Relaxed structures: Pb2HfTiO6

In Pb2HfTiO6, one O atom in 24 (site 6 of 6) was replaced by N, S or Se. All runs used one cell of 40 atoms, in which the atoms and the lattice relaxed.

Pb2HfTiO6 (P-1), relaxed in HSE06:
{"group": "P-1", "cell": {"a": 3.879, "b": 9.224, "c": 9.381, "alpha": 89.27, "beta": 78.07, "gamma": 77.89}, "sites": [["Hf", "2i", 0.3542, 0.614, 0.6778], ["O", "2i", 0.0489, 0.6961, 0.2067], ["O", "2i", 0.1015, 0.4199, 0.377], ["O", "2i", 0.1635, 0.1335, 0.5385], ["O", "2i", 0.2278, 0.8267, 0.7181], ["O", "2i", 0.2808, 0.5535, 0.885], ["O", "2i", 0.4736, 0.6297, 0.4233], ["Pb", "2i", 0.3284, 0.0226, 0.3181], ["Pb", "2i", 0.3572, 0.3248, 0.9602], ["Ti", "2i", 0.0362, 0.3231, 0.6042]]}

Pb2HfTiO6 (started in P-1), relaxed in PBEsol (doubtful: it relaxed to a cell whose proportions differ from the given one's by over 8%):
{"group": "C2/m", "cell": {"a": 17.749, "b": 3.869, "c": 12.526, "beta": 133.64}, "sites": [["Hf", "4i", 0.0286, 0, 0.6766], ["O", "4i", 0.0251, 0.5, 0.6264], ["O", "4i", 0.0552, 0, 0.2771], ["O", "4i", 0.1045, 0, 0.5767], ["O", "4i", 0.1659, 0, 0.8854], ["O", "4i", 0.2028, 0.5, 0.5374], ["O", "4i", 0.2481, 0, 0.2002], ["Pb", "4i", 0.1531, 0.5, 0.3166], ["Pb", "4i", 0.1756, 0.5, 0.0304], ["Ti", "4i", 0.142, 0.5, 0.6087]]}

Pb2HfTiO6 (P-1), relaxed in r2SCAN:
{"group": "P-1", "cell": {"a": 3.883, "b": 9.154, "c": 9.323, "alpha": 88.9, "beta": 77.98, "gamma": 77.76}, "sites": [["Hf", "2i", 0.3533, 0.616, 0.6775], ["O", "2i", 0.0485, 0.7007, 0.2025], ["O", "2i", 0.1017, 0.4219, 0.3748], ["O", "2i", 0.1652, 0.1313, 0.538], ["O", "2i", 0.2258, 0.8292, 0.7195], ["O", "2i", 0.2811, 0.5523, 0.8856], ["O", "2i", 0.4728, 0.6315, 0.423], ["Pb", "2i", 0.3332, 0.016, 0.3167], ["Pb", "2i", 0.3558, 0.3216, 0.9667], ["Ti", "2i", 0.0351, 0.3232, 0.6066]]}

N substituting for O (site 6 of 6) in Pb2HfTiO6 (P-1), 1 in 24, spin-polarized, relaxed in HSE06:
40
Lattice="-0.0315 7.8132 0.1016 0.1775 -2.0706 -9.0328 -9.244 1.9931 0.195" pbc="T T T"
Pb -6.16 2.062 -8.673
Pb -6.158 5.973 -8.617
O -4.152 1.957 -7.685
O -4.144 5.885 -7.625
O -6.509 -0.086 -7.309
O -6.476 3.853 -7.285
O -1.829 1.928 -6.248
Pb -0.23 0.264 -6.128
O -1.835 5.879 -6.107
Ti -3.551 1.904 -5.989
Pb -0.249 4.179 -6.027
Ti -3.576 5.83 -5.926
O -3.838 -0.034 -5.583
O -3.823 3.87 -5.551
Hf -6.142 3.859 -5.379
Hf -6.179 7.758 -5.302
O -5.689 1.899 -5.073
O -5.672 5.802 -5.022
O -8.075 3.881 -4.84
O -8.078 7.694 -4.698
N -0.963 -0.15 -4.036
O -1.009 3.826 -3.974
O -3.402 1.889 -3.714
O -3.43 5.792 -3.634
Hf -2.999 -0.068 -3.381
Hf -2.922 3.839 -3.383
O -5.237 3.819 -3.201
O -5.312 7.725 -3.117
Ti -5.538 1.904 -2.793
Pb -8.875 4.051 -2.805
Ti -5.55 5.752 -2.737
O -7.265 1.926 -2.561
Pb -8.889 8.031 -2.647
O -7.269 5.612 -2.49
O -2.578 3.825 -1.473
O -2.607 7.758 -1.397
O -4.931 1.829 -1.104
O -4.946 5.699 -1.048
Pb -2.927 1.72 -0.105
Pb -2.943 5.578 -0.055

N substituting for O (site 6 of 6) in Pb2HfTiO6 (P-1), 1 in 24, spin-polarized, relaxed in PBEsol (doubtful: it relaxed to a cell whose proportions differ from the given one's by over 8%):
40
Lattice="-0.0359 7.7326 0.0052 0.1764 -1.94 -8.8785 -9.1389 1.9765 0.1677" pbc="T T T"
Pb -6.095 1.935 -8.69
Pb -6.087 5.818 -8.682
O -4.108 1.923 -7.618
O -4.096 5.835 -7.612
O -6.472 -0.037 -7.278
O -6.423 3.883 -7.318
O -1.748 1.938 -6.221
O -1.755 5.847 -6.13
Pb -0.206 0.12 -6.037
Pb -0.201 4.004 -6.027
Ti -3.477 1.939 -5.919
Ti -3.502 5.827 -5.901
O -3.779 0.018 -5.506
O -3.772 3.879 -5.541
Hf -6.057 3.879 -5.425
Hf -6.118 7.736 -5.377
O -5.646 1.943 -5.019
O -5.615 5.806 -5.003
O -7.98 3.943 -4.876
O -8.005 7.693 -4.75
N -0.898 0.036 -3.883
O -0.99 3.822 -3.937
O -3.37 1.943 -3.678
O -3.35 5.814 -3.669
Hf -2.907 0.016 -3.281
Hf -2.891 3.878 -3.312
O -5.182 3.868 -3.192
O -5.292 7.734 -3.142
Pb -8.823 3.908 -2.861
Ti -5.494 1.955 -2.788
Ti -5.541 5.773 -2.777
Pb -8.837 7.948 -2.689
O -7.241 2.044 -2.506
O -7.267 5.62 -2.484
O -2.516 3.881 -1.417
O -2.586 7.746 -1.381
O -4.885 1.966 -1.085
O -4.913 5.764 -1.076
Pb -2.907 1.952 -0.009
Pb -2.937 5.783 -0.013

N substituting for O (site 6 of 6) in Pb2HfTiO6 (P-1), 1 in 24, spin-polarized, relaxed in r2SCAN:
40
Lattice="-0.0359 7.7851 0.0254 0.1508 -1.9764 -8.9376 -9.1957 1.9901 0.1465" pbc="T T T"
Pb -6.151 1.963 -8.695
Pb -6.147 5.868 -8.682
O -4.147 1.946 -7.68
O -4.138 5.87 -7.662
O -6.498 -0.049 -7.302
O -6.462 3.884 -7.317
O -1.795 1.945 -6.248
Pb -0.21 0.226 -6.1
O -1.802 5.89 -6.147
Ti -3.528 1.938 -5.974
Pb -0.226 4.128 -6.047
Ti -3.554 5.851 -5.951
O -3.824 0.004 -5.561
O -3.81 3.894 -5.574
Hf -6.126 3.889 -5.417
Hf -6.168 7.773 -5.375
O -5.685 1.939 -5.064
O -5.667 5.828 -5.048
O -8.053 3.928 -4.868
O -8.057 7.716 -4.756
N -0.965 -0.087 -3.993
O -1.012 3.87 -3.981
O -3.389 1.939 -3.711
O -3.415 5.83 -3.676
Hf -2.917 3.887 -3.374
Hf -2.983 -0.007 -3.336
O -5.227 3.871 -3.215
O -5.315 7.765 -3.162
Ti -5.539 1.955 -2.8
Pb -8.873 4.041 -2.832
Ti -5.557 5.793 -2.781
Pb -8.896 8.021 -2.705
O -7.278 2.01 -2.554
O -7.289 5.655 -2.52
O -2.565 3.884 -1.471
O -2.613 7.786 -1.427
O -4.923 1.937 -1.097
O -4.94 5.779 -1.082
Pb -2.925 1.884 -0.068
Pb -2.945 5.733 -0.059

S substituting for O (site 6 of 6) in Pb2HfTiO6 (P-1), 1 in 24, relaxed in HSE06:
40
Lattice="0.0223 7.7659 -0.0076 0.03 -1.9324 -9.0015 -9.6057 1.9144 0.0225" pbc="T T T"
Pb -6.434 5.795 -8.773
Pb -6.48 1.942 -8.736
O -4.474 1.932 -7.774
O -4.429 5.791 -7.79
O -6.818 -0.036 -7.386
O -6.798 3.9 -7.387
Pb -0.657 -0.038 -6.575
O -2.076 1.761 -6.479
O -2.062 5.961 -6.413
Ti -3.772 1.91 -6.112
Ti -3.793 5.815 -6.116
Pb -0.046 3.913 -5.923
O -4.138 -0.004 -5.668
O -3.988 3.86 -5.685
Hf -6.439 3.894 -5.476
Hf -6.416 7.737 -5.496
O -5.843 5.809 -5.177
O -6.034 1.933 -5.123
O -8.31 4.165 -4.888
O -8.301 7.478 -4.879
S -0.932 0.03 -4.03
O -1.093 3.824 -3.995
O -3.649 1.944 -3.873
O -3.598 5.791 -3.813
Hf -3.025 3.859 -3.554
Hf -3.373 -0.009 -3.418
O -5.538 3.867 -3.326
O -5.498 7.757 -3.279
Ti -5.837 1.982 -2.898
Ti -5.752 5.759 -2.859
Pb -9.096 3.998 -2.814
Pb -8.986 7.771 -2.786
O -7.568 1.936 -2.65
O -7.454 5.814 -2.565
O -2.815 3.837 -1.623
O -2.89 7.768 -1.56
O -5.204 1.967 -1.213
O -5.122 5.777 -1.176
Pb -3.206 1.977 -0.24
Pb -3.124 5.791 -0.202

S substituting for O (site 6 of 6) in Pb2HfTiO6 (P-1), 1 in 24, relaxed in r2SCAN:
40
Lattice="0.012 7.7722 -0.0028 0.0318 -1.9396 -8.9415 -9.5073 1.9284 0.0232" pbc="T T T"
Pb -6.388 5.813 -8.766
Pb -6.423 1.949 -8.733
O -4.387 5.81 -7.75
O -4.418 1.941 -7.734
O -6.761 -0.027 -7.368
O -6.746 3.904 -7.365
Pb -0.555 -0.033 -6.538
O -1.998 1.788 -6.44
O -1.995 5.957 -6.394
Ti -3.71 1.918 -6.058
Ti -3.735 5.829 -6.067
Pb -0.083 3.901 -5.929
O -3.94 3.872 -5.654
O -4.078 0.001 -5.635
Hf -6.39 3.899 -5.461
Hf -6.374 7.749 -5.476
O -5.985 1.938 -5.096
O -5.81 5.818 -5.141
O -8.258 4.146 -4.86
O -8.255 7.504 -4.855
S -0.919 0.016 -4.012
O -1.081 3.858 -3.963
O -3.595 1.95 -3.835
O -3.565 5.807 -3.78
Hf -3.013 3.872 -3.494
Hf -3.333 -0.001 -3.361
O -5.469 3.873 -3.292
O -5.469 7.769 -3.247
Ti -5.797 1.983 -2.879
Pb -9.046 3.996 -2.765
Ti -5.707 5.77 -2.85
Pb -8.979 7.722 -2.757
O -7.528 1.952 -2.601
O -7.42 5.81 -2.542
O -2.775 3.855 -1.573
O -2.842 7.779 -1.508
O -5.139 1.96 -1.184
O -5.074 5.795 -1.154
Pb -3.147 1.978 -0.171
Pb -3.079 5.798 -0.134

Se substituting for O (site 6 of 6) in Pb2HfTiO6 (P-1), 1 in 24, relaxed in HSE06:
40
Lattice="0.041 7.7621 -0.012 -0.0703 -1.9264 -9.0018 -9.7677 1.8904 -0.0784" pbc="T T T"
Pb -6.673 1.931 -8.773
Pb -6.606 5.773 -8.815
O -4.664 1.919 -7.82
O -4.593 5.765 -7.844
O -6.998 -0.051 -7.418
O -6.96 3.895 -7.423
Pb -0.846 -0.054 -6.781
O -2.238 1.721 -6.593
O -2.206 5.962 -6.513
Ti -3.918 1.894 -6.175
Ti -3.926 5.794 -6.181
Pb -9.733 5.845 -5.946
O -4.293 -0.017 -5.721
O -4.109 3.843 -5.741
Hf -6.571 3.888 -5.517
Hf -6.533 7.721 -5.541
O -6.188 1.923 -5.157
O -5.951 5.793 -5.218
O -8.428 4.218 -4.916
O -8.394 7.416 -4.879
Se -0.938 0.034 -4.106
O -1.14 3.783 -4.022
O -3.758 1.934 -3.941
O -3.684 5.764 -3.884
Hf -3.082 3.838 -3.635
Hf -3.519 -0.027 -3.48
O -5.69 3.856 -3.377
O -5.609 7.741 -3.325
Ti -5.971 1.983 -2.948
Pb -9.278 4.04 -2.878
Ti -5.878 5.737 -2.899
Pb -9.068 7.796 -2.796
O -7.705 1.927 -2.683
O -7.57 5.804 -2.558
O -2.926 3.809 -1.702
O -2.996 7.751 -1.632
O -5.321 1.965 -1.269
O -5.219 5.754 -1.229
Pb -3.316 1.969 -0.315
Pb -3.211 5.775 -0.273

Se substituting for O (site 6 of 6) in Pb2HfTiO6 (P-1), 1 in 24, relaxed in PBEsol (doubtful: it relaxed to a cell whose proportions differ from the given one's by over 8%):
40
Lattice="0.0263 7.743 -0.0042 -0.0523 -1.9305 -8.8741 -9.5461 1.9032 -0.0614" pbc="T T T"
Pb -6.481 5.778 -8.787
Pb -6.529 1.936 -8.742
O -4.53 1.931 -7.71
O -4.486 5.771 -7.725
O -6.879 -0.03 -7.381
O -6.855 3.88 -7.376
Pb -0.684 -0.048 -6.726
O -2.078 1.773 -6.511
O -2.06 5.915 -6.445
Ti -3.772 1.899 -6.052
Ti -3.791 5.794 -6.053
Pb -0.044 3.9 -5.84
O -4.012 3.843 -5.655
O -4.15 -0.008 -5.647
Hf -6.422 3.878 -5.487
Hf -6.409 7.711 -5.503
O -6.061 1.922 -5.075
O -5.844 5.789 -5.125
O -8.261 4.181 -4.841
O -8.259 7.413 -4.839
Se -0.913 0.03 -4.08
O -3.644 1.928 -3.868
O -1.118 3.816 -3.906
O -3.585 5.775 -3.815
Hf -3.062 3.842 -3.486
Hf -3.427 -0.014 -3.346
O -5.508 3.847 -3.295
O -5.523 7.731 -3.264
Ti -5.871 1.971 -2.907
Ti -5.77 5.735 -2.882
Pb -9.131 4.023 -2.78
Pb -8.999 7.708 -2.751
O -7.593 1.935 -2.575
O -7.468 5.78 -2.489
O -2.827 3.818 -1.569
O -2.825 7.742 -1.522
O -5.18 1.917 -1.221
O -5.084 5.79 -1.206
Pb -3.201 1.95 -0.181
Pb -3.106 5.761 -0.132
